Relaxed structures: BeZn3Te3S

In BeZn3Te3S, every Zn atom was replaced by Mg or Cd. Each began in the structure of BeZn3Te3S, and the atoms and the lattice relaxed within its symmetry.

BeZn3Te3S (Cm), relaxed in WC (GPAW):
{"group": "Cm", "cell": {"a": 8.15, "b": 8.182, "c": 7.003, "beta": 125.03}, "sites": [["Be", "2a", 0.4856, 0, 0.02], ["S", "2a", 0.3826, 0, 0.2371], ["Te", "2a", 0.3559, 0.5, 0.2406], ["Te", "4b", 0.3802, 0.2357, 0.7617], ["Zn", "2a", 0.0268, 0, 0.0115], ["Zn", "4b", 0.4943, 0.2292, 0.4837]]}

BeMg3Te3S (Cm), relaxed in PBEsol (our DFT code):
{"group": "Cm", "cell": {"a": 8.489, "b": 8.639, "c": 7.222, "beta": 124.47}, "sites": [["Be", "2a", 0.4862, 0, 0.0196], ["Mg", "2a", 0.0281, 0, 0.0117], ["Mg", "4b", 0.4953, 0.228, 0.4798], ["S", "2a", 0.3863, 0, 0.2287], ["Te", "2a", 0.341, 0.5, 0.2367], ["Te", "4b", 0.3839, 0.2258, 0.7719]]}

BeCd3Te3S (Cm), relaxed in r2SCAN (our DFT code):
{"group": "Cm", "cell": {"a": 8.67, "b": 8.776, "c": 7.397, "beta": 124.64}, "sites": [["Be", "2a", 0.486, 0, 0.0229], ["Cd", "2a", 0.0205, 0, 0.0052], ["Cd", "4b", 0.4977, 0.2321, 0.4834], ["S", "2a", 0.3883, 0, 0.2248], ["Te", "2a", 0.3376, 0.5, 0.2324], ["Te", "4b", 0.3861, 0.2228, 0.7739]]}

BeCd3Te3S (Cm), relaxed in PBEsol (our DFT code):
{"group": "Cm", "cell": {"a": 8.581, "b": 8.682, "c": 7.332, "beta": 124.69}, "sites": [["Be", "2a", 0.4863, 0, 0.0228], ["Cd", "2a", 0.0206, 0, 0.0054], ["Cd", "4b", 0.4976, 0.232, 0.4834], ["S", "2a", 0.3879, 0, 0.2254], ["Te", "2a", 0.3371, 0.5, 0.2314], ["Te", "4b", 0.3865, 0.2225, 0.7742]]}

BeCd3Te3S (Cm), relaxed in WC (GPAW):
{"group": "Cm", "cell": {"a": 8.571, "b": 8.668, "c": 7.325, "beta": 124.71}, "sites": [["Be", "2a", 0.4863, 0, 0.0225], ["Cd", "2a", 0.0203, 0, 0.0054], ["Cd", "4b", 0.4977, 0.2322, 0.4836], ["S", "2a", 0.3875, 0, 0.2258], ["Te", "2a", 0.3379, 0.5, 0.2318], ["Te", "4b", 0.3863, 0.223, 0.7736]]}

BeCd3Te3S (Cm), held on the lattice of BeZn3Te3S, relaxed in r2SCAN (our DFT code):
{"group": "Cm", "cell": {"a": 8.219, "b": 8.253, "c": 7.059, "beta": 124.98}, "sites": [["Be", "2a", 0.0257, 0.5, 0.984], ["Cd", "2a", 0.0021, 0, 0.9851], ["Cd", "4b", 0.4853, 0.2244, 0.5196], ["S", "2a", 0.1331, 0.5, 0.7918], ["Te", "2a", 0.1724, 0, 0.7499], ["Te", "4b", 0.0981, 0.2786, 0.225]]}

BeCd3Te3S (Cm), held on the lattice of BeZn3Te3S, relaxed in PBEsol (our DFT code):
{"group": "Cm", "cell": {"a": 8.152, "b": 8.187, "c": 7.003, "beta": 125.01}, "sites": [["Be", "2a", 0.0331, 0.5, 0.9859], ["Cd", "2a", 0.0161, 0, 0.9859], ["Cd", "4b", 0.4762, 0.2228, 0.523], ["S", "2a", 0.144, 0.5, 0.7956], ["Te", "2a", 0.1772, 0, 0.7402], ["Te", "4b", 0.0886, 0.2789, 0.2232]]}
